Relaxed structures: YInAlN3

In YInAlN3, one Al atom in 9 was replaced by Ti or Zn. All runs used one cell of 54 atoms, in which the atoms and the lattice relaxed.

Ti substituting for Al in YInAlN3 (P3m1), 1 in 9, spin-polarized, relaxed in PBE:
{"group": "R3m", "cell": {"a": 9.789, "c": 23.677}, "sites": [["Al", "3a", 0, 0, 0.332], ["Al", "3a", 0, 0, 0.6656], ["Al", "18c", 0.0032, 0.3354, 0.3321], ["In", "9b", 0.1102, 0.5551, 0.5584], ["In", "9b", 0.1107, 0.2215, 0.5582], ["In", "9b", 0.1109, 0.5554, 0.892], ["N", "3a", 0, 0, 0.1688], ["N", "3a", 0, 0, 0.5013], ["N", "3a", 0, 0, 0.8351], ["N", "9b", 0.1101, 0.5551, 0.0469], ["N", "9b", 0.1105, 0.2211, 0.0468], ["N", "9b", 0.1108, 0.5554, 0.3805], ["N", "9b", 0.2189, 0.4378, 0.6193], ["N", "9b", 0.2219, 0.4438, 0.9535], ["N", "9b", 0.2221, 0.4443, 0.2869], ["N", "18c", 0.0004, 0.3335, 0.1679], ["Ti", "3a", 0, 0, 0.0001], ["Y", "9b", 0.2219, 0.111, 0.1084], ["Y", "9b", 0.2222, 0.1111, 0.4405], ["Y", "9b", 0.2222, 0.4444, 0.441]]}

Zn substituting for Al in YInAlN3 (P3m1), 1 in 9, spin-polarized, relaxed in PBE:
{"group": "R3m", "cell": {"a": 9.837, "c": 23.536}, "sites": [["Al", "3a", 0, 0, 0.3338], ["Al", "3a", 0, 0, 0.9987], ["Al", "18c", 0.0011, 0.3372, 0.6653], ["In", "9b", 0.1107, 0.2214, 0.8906], ["In", "9b", 0.1109, 0.2217, 0.2256], ["In", "9b", 0.1109, 0.2218, 0.5597], ["N", "3a", 0, 0, 0.1697], ["N", "3a", 0, 0, 0.5027], ["N", "3a", 0, 0, 0.8326], ["N", "9b", 0.0999, 0.5499, 0.3812], ["N", "9b", 0.1097, 0.2193, 0.3815], ["N", "9b", 0.111, 0.2219, 0.0472], ["N", "9b", 0.2143, 0.4285, 0.2852], ["N", "9b", 0.2206, 0.1103, 0.9526], ["N", "9b", 0.2211, 0.4422, 0.9542], ["N", "18c", 0.0012, 0.3339, 0.5007], ["Y", "9b", 0.2216, 0.1108, 0.108], ["Y", "9b", 0.2219, 0.111, 0.7718], ["Y", "9b", 0.2221, 0.4442, 0.1084], ["Zn", "3a", 0, 0, 0.6679]]}
